Computed properties of Hf3VN4 (P4/mmm)

This crystal was built from Hf3ZrN4 (P4/mmm; itself made from HfN by substitution) by replacing Zr by V.

Method
PBEsol: plane-wave DFT (Quantum ESPRESSO), gave the structure
r2SCAN: meta-GGA DFT (VASP), at the PBEsol geometry
LDA: plane-wave DFT (GPAW), relaxed for itself

Computing times, on virtual CPUs of a shared Intel Xeon server
Method | k-points | One run
PBEsol (Quantum ESPRESSO) | 11×11×4 | 2 min on 8 CPUs
LDA (GPAW) | 11×11×4 | not given
r2SCAN (VASP) | 11×11×4 | not given
One run is the wall time to compute the 8-atom cell from scratch, at fixed geometry with those k-points, plus any analysis of its bands, orbitals and charges, which differs between methods.

A machine-learned potential finds that this structure, once disturbed, distorts and gains at least 7 meV per atom. The density of states is a broadened average over interpolated bands, and can be 20% or more from the value at the Fermi level itself. The spins were started parallel, and another order may lie lower.

Properties
Property | Method and value
Formation energy (eV/atom) | PBEsol gives −1.721
Spin moment per atom (μB) | PBEsol gives 0.14, r2SCAN gives 0.28, LDA gives 0.02
Volume per atom (Å³) | PBEsol gives 10.84
Density of states at E_F (states/eV per atom) | PBEsol gives 0.49, r2SCAN gives 0.31, LDA gives 0.51

It has no band gap in PBEsol, and the states at the Fermi level are mainly V d and Hf d.

Stability
At 0 K, PBEsol in the program VASP finds no imaginary vibration at the zone centre.

Structure
The crystal is tetragonal (P4/mmm). Its primitive cell in fractional coordinates:
a, b, c = 3.131, 3.131, 8.841 Å; α, β, γ = 90°, 90°, 90°
N 0 0 0
N 0.5 0.5 0.2448
N 0 0 0.5
N 0.5 0.5 0.7552
V 0.5 0.5 0
Hf 0 0 0.7631
Hf 0 0 0.2369
Hf 0.5 0.5 0.5